Relaxed structures: USi

Films of USi with (010) faces were cut to different thicknesses. Each has the bulk's composition, and bare surfaces. The in-plane lattice was held at the bulk's, and all atoms relaxed.

USi (Pnma), spin-polarized, relaxed in PBEsol:
{"group": "Pnma", "cell": {"a": 8.65, "b": 3.479, "c": 4.891}, "sites": [["Si", "4c", 0.02, 0.25, 0.6645], ["U", "4c", 0.2169, 0.25, 0.1362]]}

The (010) surface of USi (Pnma), 3.5 Å film, spin-polarized, relaxed in PBEsol:
8
Lattice="4.8914 0 0 0 8.6492 0 0 0 14.7393" pbc="T T F"
Si 2.445 0 6.188
Si 0 4.325 6.188
U 0 1.45 7.37
U 2.446 2.875 7.37
U 2.446 5.774 7.37
U 0 7.199 7.37
Si 2.446 0 8.551
Si 0 4.324 8.551

The (010) surface of USi (Pnma), 5.2 Å film, spin-polarized, relaxed in PBEsol:
12
Lattice="4.8914 0 0 0 8.6492 0 0 0 16.4786" pbc="T T F"
Si 2.881 0.243 6.328
Si 4.457 4.567 6.328
U 0.357 1.815 6.644
U 2.089 6.139 6.644
U 3.386 2.455 8.239
Si 0.951 4.129 8.239
U 3.951 6.78 8.239
Si 1.495 8.454 8.239
U 0.357 1.815 9.835
U 2.089 6.139 9.835
Si 2.881 0.243 10.151
Si 4.457 4.567 10.151

The (010) surface of USi (Pnma), 7.0 Å film, spin-polarized, relaxed in PBEsol:
16
Lattice="4.8914 0 0 0 8.6492 0 0 0 18.2179" pbc="T T F"
Si 2.887 0.187 6.329
Si 4.45 4.512 6.329
U 0.37 1.771 6.813
U 2.075 6.095 6.813
U 3.193 2.472 8.031
U 4.144 6.797 8.031
Si 0.847 4.108 8.312
Si 1.599 8.433 8.312
Si 3.292 0.217 9.906
Si 4.045 4.541 9.906
U 0.747 1.852 10.187
U 1.698 6.177 10.187
U 2.816 2.554 11.405
U 4.521 6.878 11.405
Si 0.441 4.137 11.889
Si 2.004 8.462 11.889
